Crystal record: Bi3SbO8 (P-1)

This crystal was built from BiO2 (C2/c) by replacing 25% of the Bi by Sb in an ordered pattern.

Our DFT code relaxed the cell in r2SCAN, with our DFT code's soft PAW datasets, plane waves to 500 eV, Gaussian smearing of 0.02 eV. That geometry also served for the hybrid HSE06 (our DFT code). A copy was also relaxed with PBEsol (our DFT code).

Computing times, on virtual CPUs of a shared AMD EPYC server
Method | k-points | One run
r2SCAN (our DFT code) | 6×6×5 | 1.7 min on 1 CPU
PBEsol (our DFT code) | 6×6×5 | 68 s on 1 CPU
r2SCAN+D3(BJ)-ATM (our DFT code) | 6×6×5 | 55 s on 1 CPU
HSE06 (our DFT code) | 3×3×3 | 52 s on 1 CPU
HSE06+BSE (VASP) | 6×6×6 | not given
One run is the wall time to compute the 12-atom cell from scratch, at fixed geometry with those k-points, plus any analysis of its bands, orbitals and charges, which differs between methods. The time of a method with +BSE in its name includes its semilocal bands and screening, but not the run whose gap it borrows.

Spin-orbit coupling is left out of the properties listed below, though the crystal holds Bi and Sb.

The crystal is triclinic (P-1). Its primitive cell in extended XYZ format, in Å:
12
Lattice="6.1395 -2.5785 0.0693 6.0893 2.4605 0.0802 -1.621 0.0276 5.3142" pbc="T T T"
O 0.46 0.386 2.549
O 10.148 -0.476 2.914
O 4.991 -2.054 0.277
O 5.616 1.964 5.187
O 8.048 -0.402 1.024
O 2.56 0.312 4.44
O 3.3 -0.215 1.838
O 7.307 0.125 3.626
Sb 2.234 1.244 2.697
Bi 3.07 -1.289 0.035
Bi 4.946 -1.383 4.048
Bi 5.661 1.292 1.415

Property | r2SCAN | HSE06 | PBEsol
Band gap (eV) | 2.11 | 2.86 | 1.58
Formation energy (eV/atom) | −1.305 | n/a | −1.241
Volume per atom (Å³) | 13.69 | n/a | 13.58
Mean static permittivity | 22.8 | n/a | 25.9
Bulk modulus (GPa) | n/a | n/a | 85
Harmonic-mean electron mass (m_e) | 0.940 | n/a | 0.860

In r2SCAN the valence edge is mainly O p; the conduction edge is mainly O p and Bi s. The machine-learned potential MACE-MPA-0 disagrees on the volume per atom, giving 15.03 Å³. Excitons were added by the Bethe-Salpeter equation (HSE06+BSE, in VASP), on r2SCAN bands moved rigidly to the gap of HSE06. In tests, such excitons' binding energies lay 10 to 90% above those of published calculations. The ions are held still. In a polar crystal their screening weakens the real binding, at times severalfold if it is well under 1 eV. HSE06's gap is often 1 to 3 eV too narrow in a wide-gap crystal, and about 1 eV in a thin film, which puts the excitons too low by as much, and an index up to 15% too high. In HSE06+BSE, the lowest direct exciton's binding energy is 0.53 eV and the lowest bright exciton's energy is 2.59 eV. The binding energy counts from the smallest direct gap, and that exciton is dark or weak.

At 0 K, r2SCAN finds no imaginary vibration at the zone centre. Its r2SCAN energy of mixing from BiO2 and SbO2 in the C2/c structure is −106 meV/atom.